AlLaNi2As2 (P-3m1)

This crystal was modelled from MgLaNi2As2 (P-3m1) by replacing Mg by Al.

Method
We optimised the atoms and lattice with plane-wave r2SCAN in our DFT code, keeping the symmetry. For comparison we relaxed it with the hybrid HSE06 (our DFT code).

Computing times, on virtual CPUs of a shared AMD EPYC server
Method | k-points | One run
r2SCAN (our DFT code) | 10×10×5 | 39 s on 1 CPU
r2SCAN+rVV10 (VASP) | 10×10×5 | not given
MS0 (VASP) | 10×10×5 | not given
HISS (our DFT code) | 8×8×4 | 40 s on 4 CPUs
HSE06 (our DFT code) | 8×8×4 | 36 s on 4 CPUs
PBEsol+DMFT (w2dynamics) | 12×12×6 | not given
One run is the wall time to compute the 6-atom cell from scratch, at fixed geometry with those k-points, plus any analysis of its bands, orbitals and charges, which differs between methods. DMFT's k-points and times are for primitive cells, which can have fewer atoms, and one run covers its bands and all the iterations of its loop.

A machine-learned potential finds that this structure, once disturbed, distorts and gains at least 13 meV per atom. The properties listed below are for a state with no moment on Ni. The plasma energy is the unscreened one, from the bands' slopes on the Fermi surface, which was sampled on a fine grid of its own, and not on the k-mesh. It is not the plasmon's energy, which is shifted by transitions between bands. Among metals that have been measured, Drude fits to optical data mostly come within 10% of such values for simple and noble metals. They are up to about 40% lower for transition metals and their compounds, and lower still for strongly correlated ones. The mean over directions is a root mean square. The product ρλ of resistivity and mean free path follows from the Fermi surface alone, which was sampled on a fine grid of its own, and not on the k-mesh. It assumes one mean free path λ for all electrons, and gives neither ρ nor λ by itself. The smaller it is, the less resistivity a thin film's or wire's surfaces add. As a guide to real films it is rough: among metals that have been measured, fits to resistivity against thickness match it for some, and are larger for most, at times tenfold. The mean over directions is a harmonic one, and can be far from the value in any one direction: here the values in the basal plane and along c differ by a factor of up to 1.6. HSE06 tends to make a metal's bands too wide and its moments too large, so a GGA is often nearer to measurement.

Structure
The crystal is trigonal (P-3m1). Its primitive cell in fractional coordinates:
a, b, c = 4.055, 4.055, 7.069 Å; α, β, γ = 90°, 90°, 120°
Al 0 0 0.5
Ni 0.3333 0.6667 0.3737
Ni 0.6667 0.3333 0.6263
As 0.3333 0.6667 0.7294
As 0.6667 0.3333 0.2706
La 0 0 0

Properties
Property | Method and value
Formation energy (eV/atom) | r2SCAN gives −0.816, HSE06 gives −0.904
Volume per atom (Å³) | r2SCAN gives 16.78, HSE06 gives 16.62
Drude plasma energy (mean over directions), in eV | r2SCAN gives 1.58
Resistivity times mean free path, ρλ (mean over directions), in 10⁻¹⁶ Ω m² | r2SCAN gives 86.4

It has no band gap in r2SCAN. It has none in HISS or HSE06 either. In VASP, PBEsol gives a Drude plasma energy (mean over directions) of 1.89 eV (while in our DFT code it gives 1.83 eV). BLYP in the program VASP disagrees on the volume per atom, giving 18.18 Å³. Dynamical mean-field theory (PBEsol+DMFT in w2dynamics; U = 8.5 eV and J = 0.93 eV on Ni d; a static U of 2 eV on As p; no 4f states) describes the paramagnet at 600 K. Such results depend on U and J, and some true Mott insulators stay metals. The paramagnet is a Fermi liquid. It has a mass enhancement of 1.1 and no large unscreened d moment.

Stability
At 0 K, PBEsol in our DFT code finds it unstable against strain, though HSE06 finds no imaginary vibration at the zone centre.